Computed properties of Sc2Ta2AuAg (Cm)

This crystal was derived from Sc2Nb2AuAg (Cm; itself made from Zr2Au by substitution) by replacing Nb by Ta.

How was it computed?
The DFT code relaxed the cell in PBE, with the DFT code's soft PAW datasets, plane waves to 420 eV, Gaussian smearing of 0.1 eV. That geometry also served for r2SCAN. A copy was also relaxed with the machine-learned potential SevenNet-0.

Computing times, on virtual CPUs of a shared Intel Xeon (Granite Rapids) server
Method | k-points | One run
PBE | 11×11×6 | 4.9 min on 1 CPU
r2SCAN | 11×11×6 | 4.4 min on 1 CPU
SevenNet-0 | n/a | under 1 s on 1 CPU
One run is the wall time to compute the 6-atom cell from scratch, at fixed geometry with those k-points, plus any analysis of its bands, orbitals and charges, which differs between methods.

The density of states is a broadened average over interpolated bands, and can be 20% or more from the value at the Fermi level itself.

Where are the atoms?
The crystal is monoclinic, Cm (No. 8), with a = 12.740 Å, b = 3.064 Å, c = 6.104 Å, β = 103.8°. Its sites are Sc 2a (0.6664, 0, 0.336), 2a (0.6673, 0, 0.831); Ta 2a (0.3356, 0, 0.168), 2a (0.3377, 0, 0.669); Ag 2a (0.9979, 0, 0.000); Au 2a (0.9952, 0, 0.497).

What does the calculation predict?
Method | Formation energy (eV/atom) | Volume per atom (Å³) | Bulk modulus (GPa) | Density of states within 0.4 eV of E_F (states/eV per atom)
PBE | −0.091 | 19.28 | n/a | 0.68
SevenNet-0 | −0.215 | 19.72 | 117 | n/a
r2SCAN | n/a | n/a | n/a | 0.61

It has no band gap in PBE, and the states at the Fermi level are mainly Ta d and Sc d.

What is known of its stability?
At 0 K, SevenNet-0 finds no imaginary vibration in a supercell of 12 atoms.